Relaxed structures: IrPdCuGa

Films of IrPdCuGa with (110) faces were cut to different thicknesses. Each has the bulk's composition, and bare surfaces. The in-plane lattice was held at the bulk's, and all atoms relaxed.

IrPdCuGa (F-43m), relaxed in PBEsol:
{"group": "F-43m", "cell": {"a": 5.971}, "sites": [["Cu", "4c", 0.25, 0.25, 0.25], ["Ga", "4d", 0.25, 0.25, 0.75], ["Ir", "4a", 0, 0, 0], ["Pd", "4b", 0, 0, 0.5]]}

The (110) surface of IrPdCuGa (F-43m), 4.2 Å film, relaxed in r2SCAN:
8
Lattice="5.994 0 0 0 4.2384 0 0 0 15.1111" pbc="T T F"
Cu 4.365 0 6.392
Pd 5.991 2.119 6.402
Ga 1.66 0 6.456
Ir 2.97 2.119 6.788
Ir 5.967 0 8.323
Pd 2.994 0 8.709
Cu 1.368 2.119 8.719
Ga 4.657 2.119 8.655

The (110) surface of IrPdCuGa (F-43m), 4.2 Å film, relaxed in PBEsol:
8
Lattice="5.9708 0 0 0 4.222 0 0 0 15.1111" pbc="T T F"
Ga 1.639 0 6.429
Cu 4.358 0 6.39
Pd 5.962 2.111 6.439
Ir 2.968 2.111 6.782
Ir 5.953 0 8.33
Pd 2.977 0 8.672
Cu 1.373 2.111 8.721
Ga 4.624 2.111 8.682

The (110) surface of IrPdCuGa (F-43m), 6.3 Å film, relaxed in r2SCAN:
12
Lattice="5.994 0 0 0 4.2384 0 0 0 17.2222" pbc="T T F"
Cu 4.46 0 6.406
Ga 1.552 0 6.479
Pd 5.988 2.119 6.515
Ir 3.007 2.119 6.612
Pd 2.994 0 8.611
Ir 5.961 0 8.611
Cu 1.466 2.119 8.611
Ga 4.52 2.119 8.611
Ir 3.007 2.119 10.611
Ga 1.552 0 10.743
Pd 5.988 2.119 10.707
Cu 4.46 0 10.817

The (110) surface of IrPdCuGa (F-43m), 6.3 Å film, relaxed in PBEsol:
12
Lattice="5.9708 0 0 0 4.222 0 0 0 17.2222" pbc="T T F"
Cu 4.444 0 6.411
Ga 1.539 0 6.471
Pd 5.964 2.111 6.534
Ir 2.999 2.111 6.62
Pd 2.979 0 8.611
Ir 5.943 0 8.611
Cu 1.465 2.111 8.611
Ga 4.503 2.111 8.611
Ir 2.999 2.111 10.602
Pd 5.964 2.111 10.688
Ga 1.539 0 10.751
Cu 4.444 0 10.811

The (110) surface of IrPdCuGa (F-43m), 8.4 Å film, relaxed in r2SCAN:
16
Lattice="5.994 0 0 0 4.2384 0 0 0 19.3334" pbc="T T F"
Cu 4.441 0 6.402
Ga 1.584 0 6.452
Pd 5.988 2.119 6.528
Ir 3.008 2.119 6.62
Ir 5.971 0 8.529
Pd 2.996 0 8.642
Cu 1.496 2.119 8.621
Ga 4.485 2.119 8.651
Ga 1.488 0 10.682
Cu 4.493 0 10.712
Pd 5.993 2.119 10.691
Ir 2.974 2.119 10.805
Ir 0.011 0 12.713
Pd 2.991 0 12.805
Cu 1.444 2.119 12.931
Ga 4.581 2.119 12.881

The (110) surface of IrPdCuGa (F-43m), 8.4 Å film, relaxed in PBEsol:
16
Lattice="5.9708 0 0 0 4.222 0 0 0 19.3334" pbc="T T F"
Ga 1.57 0 6.444
Cu 4.428 0 6.405
Ir 3.002 2.111 6.635
Pd 5.962 2.111 6.558
Ir 5.949 0 8.531
Pd 2.985 0 8.633
Cu 1.491 2.111 8.632
Ga 4.468 2.111 8.669
Ga 1.482 0 10.664
Cu 4.477 0 10.701
Pd 5.97 2.111 10.701
Ir 2.964 2.111 10.802
Ir 0.016 0 12.698
Pd 2.976 0 12.775
Cu 1.442 2.111 12.929
Ga 4.555 2.111 12.889

The (110) surface of IrPdCuGa (F-43m), 10.6 Å film, relaxed in r2SCAN:
20
Lattice="5.994 0 0 0 4.2384 0 0 0 21.4445" pbc="T T F"
Cu 4.443 0 6.415
Ga 1.583 0 6.463
Pd 5.992 2.119 6.51
Ir 3.007 2.119 6.613
Ir 5.975 0 8.539
Cu 1.48 2.119 8.612
Ga 4.506 2.119 8.617
Pd 2.987 0 8.661
Ga 1.457 0 10.722
Cu 4.529 0 10.722
Pd 0.001 2.119 10.722
Ir 2.997 2.119 10.722
Pd 2.987 0 12.783
Cu 1.48 2.119 12.833
Ga 4.506 2.119 12.827
Ir 5.975 0 12.906
Ir 3.007 2.119 14.832
Pd 5.992 2.119 14.935
Ga 1.583 0 14.982
Cu 4.443 0 15.03

The (110) surface of IrPdCuGa (F-43m), 10.6 Å film, relaxed in PBEsol:
20
Lattice="5.9708 0 0 0 4.222 0 0 0 21.4445" pbc="T T F"
Cu 4.428 0 6.423
Ga 1.568 0 6.46
Pd 5.965 2.111 6.541
Ir 2.999 2.111 6.63
Ir 5.956 0 8.55
Cu 1.478 2.111 8.622
Ga 4.488 2.111 8.633
Pd 2.976 0 8.66
Ga 1.454 0 10.722
Cu 4.508 0 10.722
Pd 0.002 2.111 10.722
Ir 2.985 2.111 10.722
Pd 2.976 0 12.785
Cu 1.478 2.111 12.823
Ga 4.488 2.111 12.812
Ir 5.956 0 12.895
Ir 2.999 2.111 14.815
Pd 5.965 2.111 14.904
Ga 1.568 0 14.984
Cu 4.428 0 15.021
